Relaxed structures: Ti6WO12

Films of Ti6WO12 were cut with (11-20) or (10-11) faces. Each has the bulk's composition, and bare surfaces. Indices refer to the conventional cell of the ordered crystal (R-3). The in-plane lattice was held at the bulk's, and all atoms relaxed.

Ti6WO12 (R-3), spin-polarized, relaxed in r2SCAN:
{"group": "R-3", "cell": {"a": 9.07, "c": 8.242}, "sites": [["O", "18f", 0.0147, 0.8143, 0.8781], ["O", "18f", 0.024, 0.8189, 0.3868], ["Ti", "18f", 0.0314, 0.7821, 0.6425], ["W", "3a", 0, 0, 0]]}

Ti6WO12 (R-3), spin-polarized, relaxed in PBEsol:
{"group": "R-3", "cell": {"a": 9.023, "c": 8.217}, "sites": [["O", "18f", 0.0154, 0.8168, 0.8763], ["O", "18f", 0.0231, 0.8183, 0.3871], ["Ti", "18f", 0.0302, 0.7801, 0.6406], ["W", "3a", 0, 0, 0]]}

The (11-20) surface of Ti6WO12 (R-3), 9.0 Å film, spin-polarized, relaxed in r2SCAN:
38
Lattice="5.9144 -0.0096 0 -2.0721 7.3035 0 0 0 21.7498" pbc="T T F"
O 4.399 2.641 6.708
O 0.758 6.519 6.892
Ti 3.57 1.086 7.179
O 3.879 5.163 7.436
O 1.732 1.468 7.462
Ti -1.082 6.875 7.527
O 0.624 4.115 7.936
Ti 1.969 5.431 7.94
O 4.946 0.088 8.041
W 4.81 3.521 8.343
O 2.986 3.578 9.198
Ti 1.95 1.865 9.377
O -0.936 7.258 9.429
O -0.224 2.194 9.611
O 1.716 5.887 9.749
Ti 5.04 0.366 10.11
O -0.872 4.602 10.238
O 3.181 0.867 10.564
Ti 2.861 4.634 10.881
Ti -0.054 6.311 10.869
O 1.697 2.775 11.186
O 3.678 6.344 11.512
Ti -0.161 3.276 11.64
O 1.091 5.059 12.001
O 5.102 1.448 12.139
O 3.742 3.688 12.321
Ti 2.929 1.777 12.373
O 1.892 0.064 12.551
W 0.068 0.122 13.407
O -0.068 3.554 13.709
Ti 0.837 5.515 13.81
O 2.182 6.83 13.814
Ti 3.888 4.071 14.223
O 3.146 2.174 14.288
O -1.073 5.783 14.314
Ti 1.309 2.556 14.57
O 2.048 4.427 14.858
O 0.48 1.001 15.042

The (11-20) surface of Ti6WO12 (R-3), 9.0 Å film, spin-polarized, relaxed in PBEsol:
38
Lattice="5.8854 -0.0051 0 -2.0564 7.2737 0 0 0 21.7498" pbc="T T F"
O 4.363 2.635 6.693
O 0.693 6.482 6.975
Ti 3.519 1.093 7.208
O 1.672 1.475 7.442
O 3.905 5.152 7.488
Ti -1.084 6.897 7.611
O 0.591 4.071 7.937
O 4.929 0.096 8.013
Ti 1.962 5.361 7.965
W 4.75 3.488 8.346
O 2.895 3.608 9.155
Ti 1.91 1.864 9.382
O -0.917 7.183 9.431
O -0.248 2.182 9.624
O 1.722 5.906 9.765
Ti 5.004 0.351 10.124
O -0.903 4.567 10.246
O 3.175 0.889 10.546
Ti 2.829 4.614 10.857
Ti -0.028 6.291 10.892
O 1.682 2.743 11.204
O 3.704 6.339 11.504
Ti -0.147 3.281 11.626
O 1.079 4.999 11.985
O 5.105 1.45 12.126
O 3.718 3.722 12.318
Ti 2.947 1.768 12.368
O 1.962 0.023 12.595
W 0.108 0.144 13.404
O -0.072 3.536 13.737
Ti 0.839 5.544 13.785
O 2.209 6.834 13.813
Ti 3.885 4.008 14.139
O 3.185 2.157 14.308
O -1.104 5.753 14.262
Ti 1.338 2.538 14.542
O 2.108 4.423 14.774
O 0.494 0.996 15.056

The (10-11) surface of Ti6WO12 (R-3), 11.3 Å film, spin-polarized, relaxed in r2SCAN:
38
Lattice="5.9144 -0.006 0 -1.0361 5.8229 0 0 0 23.5461" pbc="T T F"
O 0.594 1.456 6.798
O 1.089 4.49 6.779
O 3.505 5.741 6.787
Ti -0.545 5.327 7.17
Ti 4.769 1.674 7.627
O 4.126 3.539 7.838
Ti 2.393 4.72 7.965
O 3.056 0.767 8.591
W 1.063 1.28 8.833
O 1.652 3.176 9.139
O -0.229 5.171 9.093
O 5.181 1.829 9.619
Ti 4.734 3.754 9.85
O 3.191 4.862 10.006
Ti 3.719 0.827 10.7
O 1.796 1.217 10.779
Ti 1.92 3.439 11.071
O 3.752 2.817 11.419
O 0.014 4.121 11.369
O 5.249 0.857 12.127
O 2.036 5.382 12.177
Ti 1.166 0.242 12.475
O 1.291 2.464 12.767
Ti 5.282 2.847 12.846
O 4.774 4.635 13.54
Ti 3.23 5.744 13.696
O 3.82 1.846 13.927
O 1.435 0.505 14.407
O 2.279 4.332 14.454
W 2.024 2.4 14.713
O 0.03 2.913 14.955
Ti -0.342 4.784 15.581
O 4.875 0.135 15.708
Ti 4.232 2.001 15.919
Ti 2.596 4.176 16.376
O 2.493 2.225 16.748
O 4.46 3.756 16.759
O 0.962 5.013 16.767

The (10-11) surface of Ti6WO12 (R-3), 11.3 Å film, spin-polarized, relaxed in PBEsol:
38
Lattice="5.8854 -0.0032 0 -1.0282 5.7949 0 0 0 23.5461" pbc="T T F"
O 0.584 1.408 6.827
O 1.055 4.458 6.8
O 3.459 5.727 6.788
Ti -0.572 5.269 7.203
Ti 4.737 1.682 7.648
O 4.086 3.539 7.833
Ti 2.367 4.725 7.986
O 3.037 0.792 8.612
W 1.052 1.291 8.856
O 1.641 3.168 9.149
O -0.229 5.158 9.11
O 5.15 1.792 9.645
Ti 4.705 3.716 9.836
O 3.168 4.845 10.019
Ti 3.689 0.823 10.706
O 1.779 1.231 10.79
Ti 1.925 3.435 11.07
O 3.739 2.812 11.434
O 0.025 4.1 11.368
O 5.219 0.849 12.113
O 2.02 5.359 12.178
Ti 1.148 0.229 12.476
O 1.294 2.433 12.756
Ti 5.269 2.838 12.84
O 4.763 4.611 13.527
Ti 3.225 5.741 13.71
O 3.809 1.869 13.901
O 1.432 0.496 14.397
O 2.274 4.301 14.436
W 2.021 2.374 14.69
O 0.036 2.873 14.934
Ti -0.322 4.734 15.56
O 4.872 0.122 15.714
Ti 4.221 1.979 15.898
Ti 2.617 4.19 16.343
O 2.489 2.256 16.72
O 0.99 5.001 16.746
O 4.471 3.729 16.758
